Relaxed structures: HfNbCN

One point defect at a time was put into HfNbCN: C vacancy (next to 6 Nb); Nb vacancy (next to 3 C and 3 N); Hf vacancy (next to 6 N). The perfect cell has 32 atoms. Its lattice was held, and the atoms relaxed.

A neutral C vacancy (next to 6 Nb) in HfNbCN (P3m1), 32-atom cell, relaxed in r2SCAN:
{"group": "P3m1", "cell": {"a": 6.244, "c": 10.847}, "sites": [["C", "1a", 0, 0, 0.2363], ["C", "3d", 0.0024, 0.5012, 0.2458], ["C", "3d", 0.5004, 0.0008, 0.9973], ["Hf", "1b", "1/3", "2/3", 0.3721], ["Hf", "1c", "2/3", "1/3", 0.6253], ["Hf", "3d", 0.1657, 0.3313, 0.6283], ["Hf", "3d", 0.3328, 0.1664, 0.369], ["N", "1a", 0, 0, 0.5027], ["N", "1a", 0, 0, 0.761], ["N", "3d", 0.0006, 0.5003, 0.7514], ["N", "3d", 0.0012, 0.5006, 0.5033], ["Nb", "1b", "1/3", "2/3", 0.8813], ["Nb", "1c", "2/3", "1/3", 0.1234], ["Nb", "3d", 0.1693, 0.3386, 0.1269], ["Nb", "3d", 0.3415, 0.1708, 0.878]]}

A neutral C vacancy (next to 6 Nb) in HfNbCN (P3m1), 32-atom cell, relaxed in PBEsol:
{"group": "P3m1", "cell": {"a": 6.209, "c": 10.757}, "sites": [["C", "1a", 0, 0, 0.236], ["C", "3d", 0.0026, 0.5013, 0.245], ["C", "3d", 0.5002, 0.0005, 0.9975], ["Hf", "1b", "1/3", "2/3", 0.3721], ["Hf", "1c", "2/3", "1/3", 0.6255], ["Hf", "3d", 0.1659, 0.3317, 0.6285], ["Hf", "3d", 0.3326, 0.1663, 0.3693], ["N", "1a", 0, 0, 0.5029], ["N", "1a", 0, 0, 0.7623], ["N", "3d", 0.0008, 0.5004, 0.5033], ["N", "3d", 0.5001, 0.0002, 0.7524], ["Nb", "1b", "1/3", "2/3", 0.881], ["Nb", "1c", "2/3", "1/3", 0.1232], ["Nb", "3d", 0.1691, 0.3382, 0.1264], ["Nb", "3d", 0.3411, 0.1706, 0.8774]]}

A neutral Nb vacancy (next to 3 C and 3 N) in HfNbCN (P3m1), 32-atom cell, relaxed in r2SCAN:
{"group": "P3m1", "cell": {"a": 6.244, "c": 10.847}, "sites": [["C", "1c", "2/3", "1/3", 0.2461], ["C", "1c", "2/3", "1/3", 0.9975], ["C", "3d", 0.1647, 0.3294, 0.2443], ["C", "3d", 0.1712, 0.3424, 0.9994], ["Hf", "1a", 0, 0, 0.3677], ["Hf", "1b", "1/3", "2/3", 0.6238], ["Hf", "3d", 0.3263, 0.1631, 0.633], ["Hf", "3d", 0.5005, 0.001, 0.3683], ["N", "1c", "2/3", "1/3", 0.5074], ["N", "1c", "2/3", "1/3", 0.756], ["N", "3d", 0.1663, 0.3326, 0.5011], ["N", "3d", 0.176, 0.3521, 0.7453], ["Nb", "1b", "1/3", "2/3", 0.1311], ["Nb", "3d", 0.015, 0.5075, 0.8859], ["Nb", "3d", 0.3298, 0.1649, 0.1201]]}

A neutral Nb vacancy (next to 3 C and 3 N) in HfNbCN (P3m1), 32-atom cell, relaxed in PBEsol:
{"group": "P3m1", "cell": {"a": 6.209, "c": 10.757}, "sites": [["C", "1c", "2/3", "1/3", 0.2444], ["C", "1c", "2/3", "1/3", 0.997], ["C", "3d", 0.165, 0.3299, 0.2435], ["C", "3d", 0.1704, 0.3408, 0.9998], ["Hf", "1a", 0, 0, 0.3681], ["Hf", "1b", "1/3", "2/3", 0.6252], ["Hf", "3d", 0.3288, 0.1644, 0.6326], ["Hf", "3d", 0.5005, 0.001, 0.3691], ["N", "1c", "2/3", "1/3", 0.5062], ["N", "1c", "2/3", "1/3", 0.7572], ["N", "3d", 0.1656, 0.3313, 0.5015], ["N", "3d", 0.1748, 0.3495, 0.7477], ["Nb", "1b", "1/3", "2/3", 0.1296], ["Nb", "3d", 0.0126, 0.5063, 0.8842], ["Nb", "3d", 0.3303, 0.1652, 0.1195]]}

A neutral Hf vacancy (next to 6 N) in HfNbCN (P3m1), 32-atom cell, relaxed in r2SCAN:
{"group": "P3m1", "cell": {"a": 6.244, "c": 10.847}, "sites": [["C", "1b", "1/3", "2/3", 0.2489], ["C", "1b", "1/3", "2/3", 0.9967], ["C", "3d", 0.3307, 0.1654, 0.9983], ["C", "3d", 0.3322, 0.1661, 0.2443], ["Hf", "1c", "2/3", "1/3", 0.3665], ["Hf", "3d", 0.1641, 0.3282, 0.3732], ["Hf", "3d", 0.5055, 0.011, 0.6272], ["N", "1b", "1/3", "2/3", 0.5063], ["N", "1b", "1/3", "2/3", 0.7497], ["N", "3d", 0.3507, 0.1753, 0.7554], ["N", "3d", 0.3513, 0.1757, 0.4983], ["Nb", "1a", 0, 0, 0.1234], ["Nb", "1c", "2/3", "1/3", 0.8844], ["Nb", "3d", 0.003, 0.5015, 0.1252], ["Nb", "3d", 0.1644, 0.3287, 0.877]]}

A neutral Hf vacancy (next to 6 N) in HfNbCN (P3m1), 32-atom cell, relaxed in PBEsol:
{"group": "P3m1", "cell": {"a": 6.209, "c": 10.757}, "sites": [["C", "1b", "1/3", "2/3", 0.2477], ["C", "1b", "1/3", "2/3", 0.9966], ["C", "3d", 0.3308, 0.1654, 0.9986], ["C", "3d", 0.332, 0.166, 0.2437], ["Hf", "1c", "2/3", "1/3", 0.3663], ["Hf", "3d", 0.1644, 0.3289, 0.3736], ["Hf", "3d", 0.5052, 0.0104, 0.6271], ["N", "1b", "1/3", "2/3", 0.5061], ["N", "1b", "1/3", "2/3", 0.7509], ["N", "3d", 0.3484, 0.1742, 0.7563], ["N", "3d", 0.3493, 0.1747, 0.4988], ["Nb", "1a", 0, 0, 0.1231], ["Nb", "1c", "2/3", "1/3", 0.8843], ["Nb", "3d", 0.0028, 0.5014, 0.1247], ["Nb", "3d", 0.1648, 0.3296, 0.8766]]}
